Relaxed structures: Cu2HgSnSe4

In Cu2HgSnSe4, one Cu atom in 8 was replaced by Zn, Ag or Cd. All runs used one cell of 32 atoms, in which the atoms and the lattice relaxed.

Zn substituting for Cu in Cu2HgSnSe4 (I-42m), 1 in 8, relaxed in r2SCAN:
{"group": "I-4", "cell": {"a": 8.344, "c": 23.026}, "sites": [["Cu", "2a", 0, 0, 0], ["Cu", "2b", 0, 0, 0.5], ["Cu", "2c", 0, 0.5, 0.25], ["Cu", "4e", 0, 0, 0.252], ["Cu", "4f", 0, 0.5, 0.0016], ["Hg", "8g", 0.2406, 0.7514, 0.3774], ["Se", "8g", 0.0039, 0.2455, 0.806], ["Se", "8g", 0.0064, 0.7489, 0.5528], ["Se", "8g", 0.0064, 0.2507, 0.3034], ["Se", "8g", 0.0077, 0.7514, 0.0541], ["Sn", "8g", 0.2468, 0.2479, 0.3757], ["Zn", "2d", 0, 0.5, 0.75]]}

Zn substituting for Cu in Cu2HgSnSe4 (I-42m), 1 in 8, relaxed in PBEsol:
{"group": "I-4", "cell": {"a": 8.264, "c": 22.935}, "sites": [["Cu", "2a", 0, 0, 0], ["Cu", "2b", 0, 0, 0.5], ["Cu", "2c", 0, 0.5, 0.25], ["Cu", "4e", 0, 0, 0.2522], ["Cu", "4f", 0, 0.5, 0.0014], ["Hg", "8g", 0.2425, 0.7517, 0.3769], ["Se", "8g", 0.0021, 0.2439, 0.8054], ["Se", "8g", 0.0035, 0.251, 0.3029], ["Se", "8g", 0.0036, 0.749, 0.5519], ["Se", "8g", 0.0046, 0.7512, 0.0532], ["Sn", "8g", 0.2462, 0.2481, 0.376], ["Zn", "2d", 0, 0.5, 0.75]]}

Ag substituting for Cu in Cu2HgSnSe4 (I-42m), 1 in 8, relaxed in r2SCAN:
{"group": "I-4", "cell": {"a": 8.347, "c": 23.055}, "sites": [["Ag", "2d", 0, 0.5, 0.75], ["Cu", "2a", 0, 0, 0], ["Cu", "2b", 0, 0, 0.5], ["Cu", "2c", 0, 0.5, 0.25], ["Cu", "4e", 0, 0, 0.2524], ["Cu", "4f", 0, 0.5, 0.5024], ["Hg", "8g", 0.2456, 0.7484, 0.3768], ["Se", "8g", 0.0072, 0.2332, 0.8094], ["Se", "8g", 0.0075, 0.7473, 0.052], ["Se", "8g", 0.008, 0.251, 0.3045], ["Se", "8g", 0.0082, 0.7515, 0.5546], ["Sn", "8g", 0.2465, 0.7476, 0.1236]]}

Ag substituting for Cu in Cu2HgSnSe4 (I-42m), 1 in 8, relaxed in PBEsol:
{"group": "I-4", "cell": {"a": 8.277, "c": 22.893}, "sites": [["Ag", "2d", 0, 0.5, 0.75], ["Cu", "2a", 0, 0, 0], ["Cu", "2b", 0, 0, 0.5], ["Cu", "2c", 0, 0.5, 0.25], ["Cu", "4e", 0, 0, 0.2523], ["Cu", "4f", 0, 0.5, 0.5022], ["Hg", "8g", 0.2454, 0.748, 0.3767], ["Se", "8g", 0.0048, 0.2341, 0.8083], ["Se", "8g", 0.0058, 0.7515, 0.5537], ["Se", "8g", 0.0058, 0.7476, 0.0513], ["Se", "8g", 0.0059, 0.251, 0.3036], ["Sn", "8g", 0.2471, 0.7478, 0.1237]]}

Cd substituting for Cu in Cu2HgSnSe4 (I-42m), 1 in 8, relaxed in r2SCAN:
{"group": "I-4", "cell": {"a": 8.388, "c": 23.111}, "sites": [["Cd", "2d", 0, 0.5, 0.75], ["Cu", "2a", 0, 0, 0], ["Cu", "2b", 0, 0, 0.5], ["Cu", "2c", 0, 0.5, 0.25], ["Cu", "4e", 0, 0, 0.2533], ["Cu", "4f", 0, 0.5, 0.5007], ["Hg", "8g", 0.236, 0.75, 0.3788], ["Se", "8g", 0.0033, 0.2311, 0.8104], ["Se", "8g", 0.0072, 0.2513, 0.3036], ["Se", "8g", 0.0073, 0.7503, 0.5532], ["Se", "8g", 0.0074, 0.7491, 0.0523], ["Sn", "8g", 0.2449, 0.2513, 0.3769]]}

Cd substituting for Cu in Cu2HgSnSe4 (I-42m), 1 in 8, relaxed in PBEsol:
{"group": "I-4", "cell": {"a": 8.309, "c": 22.999}, "sites": [["Cd", "2d", 0, 0.5, 0.75], ["Cu", "2a", 0, 0, 0], ["Cu", "2b", 0, 0, 0.5], ["Cu", "2c", 0, 0.5, 0.25], ["Cu", "4e", 0, 0, 0.2534], ["Cu", "4f", 0, 0.5, 0.5008], ["Hg", "8g", 0.2375, 0.7498, 0.3784], ["Se", "8g", 0.0014, 0.2301, 0.8099], ["Se", "8g", 0.0042, 0.2514, 0.3029], ["Se", "8g", 0.0042, 0.7505, 0.5524], ["Se", "8g", 0.0048, 0.749, 0.0514], ["Sn", "8g", 0.2441, 0.251, 0.3771]]}
